Relaxed structures: ZrTi3O8

In ZrTi3O8 at 6 GPa, every Ti atom was replaced by Ge or Hf. Each began in the structure of ZrTi3O8, and the atoms and the lattice relaxed at 6 GPa within its symmetry.

ZrGe3O8 (C2/m), at 6 GPa, relaxed in LDA (VASP):
{"group": "C2/m", "cell": {"a": 8.811, "b": 5.961, "c": 4.465, "beta": 91.29}, "sites": [["Ge", "2a", 0, 0, 0], ["Ge", "4f", 0.25, 0.25, 0.5], ["O", "4i", 0.1518, 0.5, 0.6597], ["O", "4i", 0.1587, 0, 0.7148], ["O", "8j", 0.1006, 0.2296, 0.2039], ["Zr", "2b", 0, 0.5, 0]]}

ZrHf3O8 (C2/m), at 6 GPa, relaxed in LDA (VASP):
{"group": "C2/m", "cell": {"a": 9.481, "b": 6.354, "c": 4.741, "beta": 90.05}, "sites": [["Hf", "2a", 0, 0, 0], ["Hf", "4f", 0.25, 0.25, 0.5], ["O", "4i", 0.1525, 0.5, 0.6918], ["O", "4i", 0.1531, 0, 0.6965], ["O", "8j", 0.098, 0.2474, 0.1958], ["Zr", "2b", 0, 0.5, 0]]}
